Crystal record: NiPtLi12 (P2/m)

This crystal was modelled from PdAg6 (R-3m) by replacing Pd by Ni, then replacing Ag by Li, then replacing 50% of the Ni by Pt in an ordered pattern.

VASP relaxed the cell in PBEsol, with PBE PAW potentials (Li_sv, Ni, Pt), a 520 eV cutoff, Gaussian smearing of 0.1 eV. A copy was also relaxed with the machine-learned potential PET-OMat-S.

Computing times, on virtual CPUs of a shared Intel Xeon server
Method | k-points | One run
PBEsol (VASP) | 10×7×6 | not given
r2SCAN (VASP) | 10×7×6 | not given
MS-PBEl (VASP) | 10×7×6 | not given
PET-OMat-S | n/a | under 1 s on 1 CPU
PBEsol+DMFT (w2dynamics) | 8×6×6 | 14 min on 8 CPUs
One run is the wall time to compute the 14-atom cell from scratch, at fixed geometry with those k-points, plus any analysis of its bands, orbitals and charges, which differs between methods. DMFT's k-points and times are for primitive cells, which can have fewer atoms, and one run covers its bands and all the iterations of its loop.

The properties listed below are for a state with no moment on Ni. The density of states is a broadened average over interpolated bands, and can be 20% or more from the value at the Fermi level itself.

{"space_group": "P2/m (No. 10)", "abc_angstrom": [6.981, 4.416, 7.618], "angles": [90, 111.65, 90], "sites": [["Pt", "1a", 0, 0, 0], ["Ni", "1f", 0, 0.5, 0.5], ["Li", "2m", 0.3999, 0, 0.1321], ["Li", "2n", 0.6052, 0.5, 0.3676], ["Li", "2m", 0.1302, 0, 0.7096], ["Li", "2n", 0.1292, 0.5, 0.2099], ["Li", "2n", 0.7503, 0.5, 0.0779], ["Li", "2m", 0.2536, 0, 0.4113]]}

At 0 K, PET-OMat-S finds no imaginary vibration in a supercell of 56 atoms.

Property | Method and value
Formation energy (eV/atom) | PBEsol gives −0.061, PET-OMat-S gives −0.099
Volume per atom (Å³) | PBEsol gives 15.59, PET-OMat-S gives 15.84
Bulk modulus (GPa) | PET-OMat-S gives 24
Density of states within 0.4 eV of E_F (states/eV per atom) | PBEsol gives 0.41

It has no band gap in PBEsol. Dynamical mean-field theory (PBEsol+DMFT in w2dynamics; U = 8.5 eV and J = 0.93 eV on Ni d) describes the paramagnet at 600 K. Such results depend on U and J. The paramagnet is a Fermi liquid. It has a mass enhancement of 1.1 and no large unscreened d moment.